Relaxed structures: Zn8S3Se2Te3

In Zn8S3Se2Te3, one Se atom in 4 (site 2 of 2) was replaced by P or Sb. All runs used one cell of 32 atoms, in which the atoms and the lattice relaxed.

Zn8S3Se2Te3 (Pm), relaxed in r2SCAN:
{"group": "Pm", "cell": {"a": 7.015, "b": 4.063, "c": 13.445, "beta": 100.26}, "sites": [["S", "1a", 0.4353, 0, 0.31], ["S", "1b", 0.1977, 0.5, 0.0692], ["S", "1b", 0.4367, 0.5, 0.8161], ["Se", "1b", 0.6767, 0.5, 0.5552], ["Se", "1b", 0.9375, 0.5, 0.3108], ["Te", "1a", 0.1923, 0, 0.5607], ["Te", "1a", 0.6831, 0, 0.0639], ["Te", "1a", 0.9394, 0, 0.8137], ["Zn", "1a", 0.1329, 0, 0.3642], ["Zn", "1a", 0.3583, 0, 0.1328], ["Zn", "1a", 0.6012, 0, 0.8685], ["Zn", "1a", 0.8586, 0, 0.6153], ["Zn", "1b", 0.1506, 0.5, 0.8884], ["Zn", "1b", 0.3894, 0.5, 0.6391], ["Zn", "1b", 0.6095, 0.5, 0.3664], ["Zn", "1b", 0.9007, 0.5, 0.1256]]}

Zn8S3Se2Te3 (Pm), relaxed in r2SCAN+rVV10:
{"group": "Pm", "cell": {"a": 6.981, "b": 4.044, "c": 13.384, "beta": 100.28}, "sites": [["S", "1a", 0.4355, 0, 0.3101], ["S", "1b", 0.198, 0.5, 0.0693], ["S", "1b", 0.4368, 0.5, 0.8163], ["Se", "1b", 0.6765, 0.5, 0.555], ["Se", "1b", 0.9373, 0.5, 0.311], ["Te", "1a", 0.1924, 0, 0.5606], ["Te", "1a", 0.6829, 0, 0.0639], ["Te", "1a", 0.9395, 0, 0.8137], ["Zn", "1a", 0.1328, 0, 0.3642], ["Zn", "1a", 0.358, 0, 0.1328], ["Zn", "1a", 0.601, 0, 0.8683], ["Zn", "1a", 0.8583, 0, 0.6152], ["Zn", "1b", 0.1509, 0.5, 0.8886], ["Zn", "1b", 0.3897, 0.5, 0.6393], ["Zn", "1b", 0.6094, 0.5, 0.3662], ["Zn", "1b", 0.9008, 0.5, 0.1256]]}

P substituting for Se (site 2 of 2) in Zn8S3Se2Te3 (Pm), 1 in 4, relaxed in r2SCAN:
32
Lattice="-7.0384 3.9968 -0.0207 -7.0384 -3.9968 -0.0207 4.7312 0 13.2787" pbc="T T T"
Te -9.42 0.003 0.811
Te -2.382 -0.003 0.832
S -5.809 -1.998 0.895
S -5.804 1.998 0.89
Zn -8.013 -1.998 1.673
Zn -11.856 0 1.746
Zn -8.004 1.998 1.678
Zn -4.818 0 1.767
Se -8.21 -1.998 4.106
S -11.742 0.001 4.073
S -4.704 -0.001 4.094
Se -8.224 1.998 4.101
Zn -6.942 0.019 4.811
Zn 0.096 -0.019 4.831
Zn -3.625 1.998 4.856
Zn -3.642 -1.998 5.014
P -3.563 -1.998 7.344
Te -7.004 -0.027 7.418
Te 0.034 0.027 7.439
Se -3.546 1.998 7.36
Zn -2.483 -0.112 8.106
Zn -9.522 0.112 8.085
Zn -5.598 -1.998 8.432
Zn -5.751 1.998 8.444
Te -9.335 -0.006 10.732
S -5.844 -1.998 10.786
Te -2.296 0.006 10.753
S -5.847 1.998 10.794
Zn -4.791 -0.005 11.503
Zn 2.248 0.005 11.524
Zn -0.979 -1.998 11.791
Zn -0.959 1.998 11.79

P substituting for Se (site 2 of 2) in Zn8S3Se2Te3 (Pm), 1 in 4, relaxed in PBEsol:
32
Lattice="-6.9951 3.9645 -0.0253 -6.9951 -3.9645 -0.0253 4.7109 0 13.195" pbc="T T T"
Te -9.359 0.004 0.799
Te -2.364 -0.004 0.824
S -5.768 -1.982 0.882
S -5.762 1.982 0.88
Zn -7.957 -1.982 1.656
Zn -11.781 0.001 1.726
Zn -7.947 1.982 1.664
Zn -4.786 -0.001 1.751
S -11.667 0.002 4.038
Se -8.162 -1.982 4.076
S -4.671 -0.002 4.064
Se -8.179 1.982 4.074
Zn -6.895 0.018 4.775
Zn 0.1 -0.018 4.8
Zn -3.603 1.982 4.821
Zn -3.622 -1.982 4.97
P -3.542 -1.982 7.29
Se -3.523 1.982 7.31
Te -6.959 -0.033 7.365
Te 0.036 0.033 7.39
Zn -9.458 0.11 8.025
Zn -2.463 -0.11 8.051
Zn -5.56 -1.982 8.385
Zn -5.716 1.982 8.388
Te -9.269 -0.007 10.649
S -5.8 -1.982 10.716
Te -2.273 0.007 10.674
S -5.805 1.982 10.721
Zn -4.751 -0.003 11.423
Zn 2.244 0.003 11.448
Zn -0.964 -1.982 11.714
Zn -0.944 1.982 11.716

P substituting for Se (site 2 of 2) in Zn8S3Se2Te3 (Pm), 1 in 4, relaxed in r2SCAN+rVV10:
32
Lattice="-7.0078 3.9758 -0.0223 -7.0078 -3.9758 -0.0223 4.7137 0 13.2233" pbc="T T T"
Te -9.379 0.003 0.804
Te -2.372 -0.003 0.826
S -5.782 -1.988 0.888
S -5.777 1.988 0.887
Zn -7.976 -1.988 1.663
Zn -11.805 0.001 1.736
Zn -7.968 1.988 1.672
Zn -4.797 -0.001 1.758
Se -8.177 -1.988 4.087
S -11.69 0.001 4.053
S -4.682 -0.001 4.075
Se -8.194 1.988 4.085
Zn -6.912 0.018 4.788
Zn 0.096 -0.018 4.811
Zn -3.609 1.988 4.832
Zn -3.626 -1.988 4.988
P -3.548 -1.988 7.311
Se -3.529 1.988 7.326
Te -6.972 -0.029 7.385
Te 0.036 0.029 7.407
Zn -9.478 0.11 8.048
Zn -2.47 -0.11 8.071
Zn -5.571 -1.988 8.402
Zn -5.723 1.988 8.407
S -5.817 -1.988 10.742
Te -9.29 -0.007 10.682
Te -2.282 0.007 10.704
S -5.819 1.988 10.745
Zn -4.766 -0.004 11.45
Zn 2.242 0.004 11.472
Zn -0.97 -1.988 11.742
Zn -0.951 1.988 11.747

Sb substituting for Se (site 2 of 2) in Zn8S3Se2Te3 (Pm), 1 in 4, spin-polarized, relaxed in r2SCAN:
32
Lattice="-6.9812 4.0834 0.0242 -6.9812 -4.0834 0.0242 4.6087 0 13.3706" pbc="T T T"
S -5.763 -2.042 0.928
Te -9.339 0.005 0.88
Te -2.358 -0.005 0.856
S -5.762 2.042 0.955
Zn -7.977 -2.042 1.705
Zn -7.968 2.042 1.711
Zn -11.784 -0.003 1.796
Zn -4.803 0.003 1.772
S -11.673 -0.021 4.129
S -4.692 0.021 4.105
Se -8.153 -2.042 4.172
Se -8.138 2.042 4.152
Zn -3.612 -2.042 4.837
Zn 0.062 -0.004 4.849
Zn -6.919 0.004 4.873
Zn -3.606 2.042 4.876
Sb -3.572 -2.042 7.415
Se -3.585 2.042 7.422
Te -6.957 -0.017 7.518
Te 0.025 0.017 7.494
Zn -9.422 -0.086 8.334
Zn -2.441 0.086 8.31
Zn -5.784 2.042 8.578
Zn -5.827 -2.042 8.719
Te -2.328 0.021 10.928
S -5.859 2.042 10.93
S -5.885 -2.042 11.021
Te -9.309 -0.021 10.952
Zn 2.15 -0.012 11.634
Zn -4.832 0.012 11.658
Zn -1.052 -2.042 11.897
Zn -1.066 2.042 11.975

Sb substituting for Se (site 2 of 2) in Zn8S3Se2Te3 (Pm), 1 in 4, spin-polarized, relaxed in PBEsol:
32
Lattice="-6.9309 4.0533 0.0221 -6.9309 -4.0533 0.0221 4.5793 0 13.2868" pbc="T T T"
Te -2.338 -0.007 0.849
S -5.716 -2.027 0.916
Te -9.268 0.007 0.871
S -5.714 2.027 0.95
Zn -7.914 -2.027 1.689
Zn -7.904 2.027 1.703
Zn -11.698 -0.002 1.78
Zn -4.767 0.002 1.758
Se -8.096 -2.027 4.142
S -11.586 -0.019 4.099
S -4.655 0.019 4.077
Se -8.084 2.027 4.13
Zn -3.592 -2.027 4.8
Zn -6.867 0.002 4.84
Zn 0.064 -0.002 4.817
Zn -3.582 2.027 4.841
Sb -3.552 -2.027 7.365
Te 0.03 0.021 7.443
Se -3.564 2.027 7.368
Te -6.901 -0.021 7.465
Zn -9.351 -0.087 8.276
Zn -2.42 0.087 8.254
Zn -5.746 2.027 8.525
Zn -5.785 -2.027 8.677
Te -9.238 -0.022 10.875
Te -2.307 0.022 10.853
S -5.814 2.027 10.86
S -5.841 -2.027 10.962
Zn -4.794 0.013 11.581
Zn 2.137 -0.013 11.559
Zn -1.04 -2.027 11.822
Zn -1.058 2.027 11.905

Sb substituting for Se (site 2 of 2) in Zn8S3Se2Te3 (Pm), 1 in 4, spin-polarized, relaxed in r2SCAN+rVV10:
32
Lattice="-6.9448 4.0646 0.026 -6.9448 -4.0646 0.026 4.581 0 13.3112" pbc="T T T"
S -5.732 -2.032 0.925
Te -9.291 0.006 0.878
Te -2.346 -0.006 0.852
S -5.73 2.032 0.956
Zn -7.935 -2.032 1.7
Zn -7.926 2.032 1.708
Zn -11.725 -0.002 1.791
Zn -4.78 0.002 1.765
S -11.613 -0.02 4.114
S -4.668 0.02 4.088
Se -8.1 2.032 4.139
Se -8.114 -2.032 4.157
Zn -3.597 -2.032 4.812
Zn 0.059 -0.003 4.829
Zn -6.885 0.003 4.855
Zn -3.589 2.032 4.854
Sb -3.555 -2.032 7.381
Se -3.571 2.032 7.385
Te -6.921 -0.019 7.486
Te 0.024 0.019 7.46
Zn -9.375 -0.088 8.3
Zn -2.431 0.088 8.274
Zn -5.757 2.032 8.543
Zn -5.795 -2.032 8.688
Te -9.262 -0.021 10.906
Te -2.317 0.021 10.88
S -5.83 2.032 10.884
S -5.857 -2.032 10.98
Zn -4.81 0.012 11.606
Zn 2.135 -0.012 11.58
Zn -1.047 -2.032 11.848
Zn -1.064 2.032 11.929
